Relaxed structures: Sb2SeTe2

One point defect at a time was put into Sb2SeTe2: Sb-on-Se antisite; Sb vacancy (2-fold site); Se interstitial. The perfect cell has 40 atoms. Its lattice was held, and the atoms relaxed.

Sb2SeTe2 (Pnma), relaxed in PBEsol:
{"group": "Pnma", "cell": {"a": 9.903, "b": 5.963, "c": 11.206}, "sites": [["Sb", "4c", 0.0906, 0.25, 0.2326], ["Sb", "4c", 0.16, 0.25, 0.5946], ["Se", "4c", 0.2163, 0.75, 0.8887], ["Te", "4c", 0.065, 0.75, 0.1756], ["Te", "4c", 0.1157, 0.75, 0.5828]]}

A neutral Sb-on-Se antisite in Sb2SeTe2 (Pnma), 40-atom cell, spin-polarized, relaxed in PBEsol:
40
Lattice="-9.9027 5.9626 0 9.9027 5.9626 0 0 -5.9626 -11.2055" pbc="T T T"
Te -3.808 -1.51 -10.299
Te 6.095 -1.472 -10.299
Sb -3.401 1.491 -10.139
Se 2.124 -1.542 -9.967
Sb 6.552 1.491 -9.977
Se 2.124 4.523 -9.967
Te -0.579 -4.472 -9.205
Te -0.673 1.491 -9.213
Sb -0.9 -1.487 -8.586
Sb -0.9 4.468 -8.586
Sb 4.04 -1.5 -8.227
Sb 4.04 4.482 -8.227
Te 4.212 1.491 -7.686
Te -5.619 1.491 -7.55
Se -2.824 -1.515 -6.858
Se -2.824 4.496 -6.858
Sb 1.536 1.491 -6.671
Sb 1.544 7.453 -6.639
Te 1.134 -1.492 -6.52
Te 1.134 4.474 -6.52
Te -1.137 1.491 -4.69
Te -1.156 7.453 -4.653
Sb -1.574 4.468 -4.56
Sb 8.329 4.476 -4.56
Se 2.873 1.491 -4.437
Se 2.795 7.453 -4.347
Te -4.309 4.471 -3.646
Te 5.594 4.473 -3.646
Sb -4.072 1.491 -3.023
Sb -4.031 7.453 -2.997
Sb 0.981 1.491 -2.651
Sb 0.907 7.453 -2.578
Te 0.607 4.451 -1.965
Te 0.607 10.456 -1.965
Sb -1.913 1.491 -1.199
Se -2.142 7.453 -1.224
Sb -6.545 4.464 -1.061
Sb 3.357 4.479 -1.061
Te -6.095 7.453 -0.937
Te 3.818 7.453 -0.92

A neutral Sb vacancy (2-fold site) in Sb2SeTe2 (Pnma), 40-atom cell, relaxed in PBEsol:
39
Lattice="-9.9027 5.9626 0 9.9027 5.9626 0 0 -5.9626 -11.2055" pbc="T T T"
Sb 6.273 1.491 -10.705
Te -3.847 -1.477 -10.337
Te 6.056 -1.504 -10.337
Sb -3.47 1.491 -10.206
Se 2.114 -1.749 -10.007
Se 2.114 4.73 -10.007
Te -0.929 -4.472 -9.56
Te -0.788 1.491 -9.129
Sb -1.103 -1.559 -8.613
Sb -1.103 4.54 -8.613
Sb 4.002 -1.507 -8.242
Sb 4.002 4.488 -8.242
Te 4.251 1.491 -7.768
Te -5.482 1.491 -7.495
Se -2.876 -1.54 -6.745
Te 1.186 -1.515 -6.69
Sb 1.527 1.491 -6.67
Se -2.876 4.521 -6.745
Te 1.186 4.496 -6.69
Sb 1.764 7.453 -6.376
Te -0.976 1.491 -4.776
Te -1.039 7.453 -4.698
Sb -1.347 -1.493 -4.586
Sb -1.347 4.474 -4.586
Se 2.928 1.491 -4.458
Se 3.001 7.453 -4.102
Te -3.718 4.272 -3.036
Te 6.184 4.672 -3.036
Sb -3.788 7.453 -2.995
Sb 1.042 1.491 -2.686
Sb 0.995 7.453 -2.455
Se -3.021 1.491 -2.083
Te 0.597 4.45 -1.962
Te 0.597 10.456 -1.962
Sb -6.538 4.382 -1.063
Sb 3.365 4.562 -1.063
Te -6.01 7.453 -1.071
Se -1.985 7.453 -1.134
Te 3.041 7.453 -0.262

A neutral Se interstitial in Sb2SeTe2 (Pnma), 40-atom cell, relaxed in PBEsol:
41
Lattice="-9.9027 5.9626 0 9.9027 5.9626 0 0 -5.9626 -11.2055" pbc="T T T"
Te -3.689 -1.491 -10.475
Te 6.19 -1.491 -10.231
Sb -3.284 1.492 -10.232
Sb 6.619 1.489 -10.232
Se 2.229 -1.491 -10.106
Se 2.175 4.472 -10.052
Te -0.567 -4.502 -9.303
Te -0.567 1.521 -9.303
Sb -0.817 -1.491 -8.749
Sb -0.887 4.472 -8.491
Sb 4.081 4.472 -8.305
Sb 4.088 -1.491 -8.244
Te -5.529 1.493 -7.639
Te 4.374 1.489 -7.639
Se -2.757 -1.491 -6.999
Sb -8.248 1.51 -6.7
Sb 1.655 1.472 -6.7
Se -2.75 4.472 -6.741
Te 1.148 -1.491 -6.615
Te 1.356 4.472 -6.579
Sb -1.6 -1.491 -4.657
Te -1.051 1.507 -4.742
Te -1.051 7.437 -4.742
Se 2.875 1.178 -4.403
Se 2.875 7.766 -4.403
Sb -1.506 4.472 -4.249
Te 5.466 4.472 -3.934
Te -4.228 4.472 -3.559
Sb -4.06 1.429 -3.067
Sb -4.06 7.514 -3.067
Sb 0.961 1.459 -2.661
Se 1.563 4.472 -2.743
Sb 0.961 7.484 -2.661
Te 0.598 10.434 -1.937
Se -2.151 1.064 -1.35
Se -2.151 7.88 -1.35
Te -0.602 4.472 -1.33
Sb -6.49 4.472 -1.134
Sb 3.756 4.472 -1.033
Te -6.012 7.435 -0.943
Te 3.891 7.472 -0.943
